Relaxed structures: VTaO4

In VTaO4, every V atom was replaced by Sc or La. Each began in the structure of VTaO4, and the atoms and the lattice relaxed within its symmetry.

ScTaO4 (P-4m2), held on the lattice of VTaO4, relaxed in PBEsol (VASP):
{"group": "P-4m2", "cell": {"a": 3.429, "c": 5.005}, "sites": [["O", "2g", 0, 0.5, 0.2185], ["O", "2g", 0, 0.5, 0.6949], ["Sc", "1a", 0, 0, 0], ["Ta", "1c", 0.5, 0.5, 0.5]]}
